Crystal record: Mo4Cr3WMn4Mg4 (P-43m)

This crystal was modelled from MoCrMnAl (F-43m) by replacing 25% of the Cr by W in an ordered pattern, then replacing Al by Mg.

Method
Our DFT code relaxed the cell in PBEsol, with our DFT code's soft PAW datasets, plane waves to 420 eV, Gaussian smearing of 0.1 eV. A copy was also relaxed with the machine-learned potential SevenNet-l3i5.

Computing times, on virtual CPUs of a shared AMD EPYC server
Method | k-points | One run
PBEsol (our DFT code) | 5×5×5 | 82 s on 1 CPU
r2SCAN (VASP) | 5×5×5 | not given
TM (VASP) | 5×5×5 | not given
SevenNet-l3i5 | n/a | under 1 s on 1 CPU
PBEsol+DMFT (w2dynamics) | 6×6×6 | not given
One run is the wall time to compute the 16-atom cell from scratch, at fixed geometry with those k-points, plus any analysis of its bands, orbitals and charges, which differs between methods. DMFT's k-points and times are for primitive cells, which can have fewer atoms, and one run covers its bands and all the iterations of its loop.

The formation energy's elemental references include antiferromagnetic fcc Mn. The spins were started parallel, and another order may lie lower.

Structure
The crystal is cubic (P-43m). Its primitive cell in fractional coordinates:
a, b, c = 6.078, 6.078, 6.078 Å; α, β, γ = 90°, 90°, 90°
Mg 0.4955 0.5045 0.5045
Mg 0.4955 0.9955 0.9955
Mg 0.0045 0.5045 0.9955
Mg 0.0045 0.9955 0.5045
W 0.75 0.25 0.25
Cr 0.75 0.75 0.75
Cr 0.25 0.25 0.75
Cr 0.25 0.75 0.25
Mn 0.25 0.75 0.75
Mn 0.25 0.25 0.25
Mn 0.75 0.75 0.25
Mn 0.75 0.25 0.75
Mo 0.9997 0.0003 0.0003
Mo 0.9997 0.4997 0.4997
Mo 0.5003 0.0003 0.4997
Mo 0.5003 0.4997 0.0003

Properties
Formation energy (eV/atom): SevenNet-l3i5 gives 0.297
Volume per atom (Å³): SevenNet-l3i5 gives 14.18

The hybrid HSE06 in our DFT code has no result, as its electronic state failed the program's own checks. Dynamical mean-field theory (PBEsol+DMFT in w2dynamics; U = 4.5 eV and J = 0.7 eV on Cr d; U = 6 eV and J = 0.76 eV on Mn d; U = 3.2 eV and J = 0.53 eV on Mo d) describes the paramagnet at 600 K. Such results depend on U and J. The paramagnet is a bad metal, in which d electrons of Cr scatter too strongly to form quasiparticles, so it has no mass enhancement. It has unscreened d moments of up to 2.1 μB.

Stability
At 0 K, SevenNet-l3i5 finds it unstable, with imaginary vibration at the zone centre (down to 153i cm⁻¹). In PBEsol it is unstable against its elements.